Relaxed structures: RuCo4Ni5

In RuCo4Ni5, every Co atom was replaced by Al, Rh or Ir. Each began in the structure of RuCo4Ni5, and the atoms and the lattice relaxed within its symmetry.

RuCo4Ni5 (P3m1), spin-polarized, relaxed in r2SCAN (VASP):
{"group": "P3m1", "cell": {"a": 2.513, "c": 20.171}, "sites": [["Co", "1a", 0, 0, 0.7445], ["Co", "1c", "2/3", "1/3", 0.4496], ["Co", "1c", "2/3", "1/3", 0.6482], ["Co", "1c", "2/3", "1/3", 0.8458], ["Ni", "1a", 0, 0, 0.1541], ["Ni", "1a", 0, 0, 0.3519], ["Ni", "1a", 0, 0, 0.5488], ["Ni", "1c", "2/3", "1/3", 0.0546], ["Ni", "1c", "2/3", "1/3", 0.2527], ["Ru", "1a", 0, 0, 0.9497]]}

RuAl4Ni5 (P3m1), spin-polarized, relaxed in r2SCAN (VASP) (doubtful):
{"group": "P3m1", "cell": {"a": 2.688, "c": 20.212}, "sites": [["Al", "1a", 0, 0, 0.7451], ["Al", "1c", "2/3", "1/3", 0.4398], ["Al", "1c", "2/3", "1/3", 0.6278], ["Al", "1c", "2/3", "1/3", 0.8632], ["Ni", "1a", 0, 0, 0.16], ["Ni", "1a", 0, 0, 0.3469], ["Ni", "1a", 0, 0, 0.5342], ["Ni", "1c", "2/3", "1/3", 0.0655], ["Ni", "1c", "2/3", "1/3", 0.2521], ["Ru", "1a", 0, 0, 0.9654]]}

RuAl4Ni5 (P3m1), held on the lattice of RuCo4Ni5, spin-polarized, relaxed in PBEsol (our DFT code):
{"group": "P3m1", "cell": {"a": 2.499, "c": 19.95}, "sites": [["Al", "1a", 0, 0, 0.7444], ["Al", "1c", "2/3", "1/3", 0.441], ["Al", "1c", "2/3", "1/3", 0.6301], ["Al", "1c", "2/3", "1/3", 0.8591], ["Ni", "1a", 0, 0, 0.1596], ["Ni", "1a", 0, 0, 0.3481], ["Ni", "1a", 0, 0, 0.5355], ["Ni", "1c", "2/3", "1/3", 0.065], ["Ni", "1c", "2/3", "1/3", 0.253], ["Ru", "1a", 0, 0, 0.9642]]}

RuAl4Ni5 (P3m1), held on the lattice of RuCo4Ni5, spin-polarized, relaxed in r2SCAN (VASP) (doubtful):
{"group": "P3m1", "cell": {"a": 2.513, "c": 20.171}, "sites": [["Al", "1a", 0, 0, 0.744], ["Al", "1c", "2/3", "1/3", 0.4415], ["Al", "1c", "2/3", "1/3", 0.6299], ["Al", "1c", "2/3", "1/3", 0.8585], ["Ni", "1a", 0, 0, 0.1601], ["Ni", "1a", 0, 0, 0.3485], ["Ni", "1a", 0, 0, 0.5357], ["Ni", "1c", "2/3", "1/3", 0.065], ["Ni", "1c", "2/3", "1/3", 0.2532], ["Ru", "1a", 0, 0, 0.9636]]}
